Relaxed structures: Hg2SSe

In Hg2SSe, every Hg atom was replaced by Mg, Zn, Cd or Pb. Each began in the structure of Hg2SSe, and the atoms and the lattice relaxed within its symmetry.

Pb2SSe (P3m1), relaxed in r2SCAN (VASP):
{"group": "P3m1", "cell": {"a": 5.097, "c": 6.126}, "sites": [["Pb", "1b", "1/3", "2/3", 0.9561], ["Pb", "1c", "2/3", "1/3", 0.4407], ["S", "1b", "1/3", "2/3", 0.4228], ["Se", "1c", "2/3", "1/3", 0.9304]]}

Pb2SSe (P3m1), held on the lattice of Hg2SSe, relaxed in r2SCAN (VASP):
{"group": "P3m1", "cell": {"a": 4.286, "c": 7.022}, "sites": [["Pb", "1b", "1/3", "2/3", 0.0173], ["Pb", "1c", "2/3", "1/3", 0.3741], ["S", "1b", "1/3", "2/3", 0.5268], ["Se", "1c", "2/3", "1/3", 0.8318]]}

Pb2SSe (P3m1), held on the lattice of Hg2SSe, relaxed in PBEsol (Quantum ESPRESSO):
{"group": "P3m1", "cell": {"a": 4.248, "c": 6.953}, "sites": [["Pb", "1b", "1/3", "2/3", 0.0201], ["Pb", "1c", "2/3", "1/3", 0.3711], ["S", "1b", "1/3", "2/3", 0.5306], ["Se", "1c", "2/3", "1/3", 0.8282]]}
